Relaxed structures: Pd8In

In Pd8In, every Pd atom was replaced by Zn or Au. Each began in the structure of Pd8In, and the atoms and the lattice relaxed within its symmetry.

Pd8In (I4/mmm), relaxed in PBEsol (GPAW):
{"group": "I4/mmm", "cell": {"a": 8.318, "c": 3.906}, "sites": [["In", "2a", 0, 0, 0], ["Pd", "8h", 0.1681, 0.1681, 0.5], ["Pd", "8i", 0, 0.335, 0]]}

Pd8In (I4/mmm), relaxed in LDA (SIESTA):
{"group": "I4/mmm", "cell": {"a": 8.233, "c": 3.873}, "sites": [["In", "2a", 0, 0, 0], ["Pd", "8h", 0.1687, 0.1687, 0.5], ["Pd", "8i", 0, 0.3355, 0]]}

Zn8In (I4/mmm), unstable to distortion according to a learned potential, relaxed in PBEsol (GPAW):
{"group": "I4/mmm", "cell": {"a": 8.371, "c": 3.94}, "sites": [["In", "2a", 0, 0, 0], ["Zn", "8h", 0.176, 0.176, 0.5], ["Zn", "8i", 0, 0.3414, 0]]}

Zn8In (I4/mmm), unstable to distortion according to a learned potential, relaxed in LDA (SIESTA):
{"group": "I4/mmm", "cell": {"a": 8.174, "c": 3.848}, "sites": [["In", "2a", 0, 0, 0], ["Zn", "8h", 0.1772, 0.1772, 0.5], ["Zn", "8i", 0, 0.3417, 0]]}

Au8In (I4/mmm), relaxed in PBEsol (GPAW):
{"group": "I4/mmm", "cell": {"a": 8.746, "c": 4.142}, "sites": [["Au", "8h", 0.1667, 0.1667, 0.5], ["Au", "8i", 0, 0.3335, 0], ["In", "2a", 0, 0, 0]]}

Au8In (I4/mmm), relaxed in LDA (SIESTA):
{"group": "I4/mmm", "cell": {"a": 8.653, "c": 4.122}, "sites": [["Au", "8h", 0.1675, 0.1675, 0.5], ["Au", "8i", 0, 0.3339, 0], ["In", "2a", 0, 0, 0]]}

Au8In (I4/mmm), held on the lattice of Pd8In, relaxed in r2SCAN (VASP):
{"group": "I4/mmm", "cell": {"a": 8.397, "c": 3.936}, "sites": [["Au", "8h", 0.1662, 0.1662, 0.5], ["Au", "8i", 0, 0.3331, 0], ["In", "2a", 0, 0, 0]]}

Au8In (I4/mmm), held on the lattice of Pd8In, relaxed in PBEsol (GPAW):
{"group": "I4/mmm", "cell": {"a": 8.318, "c": 3.906}, "sites": [["Au", "8h", 0.1661, 0.1661, 0.5], ["Au", "8i", 0, 0.3329, 0], ["In", "2a", 0, 0, 0]]}

Au8In (I4/mmm), held on the lattice of Pd8In, relaxed in LDA (SIESTA):
{"group": "I4/mmm", "cell": {"a": 8.233, "c": 3.873}, "sites": [["Au", "8h", 0.1668, 0.1668, 0.5], ["Au", "8i", 0, 0.3335, 0], ["In", "2a", 0, 0, 0]]}
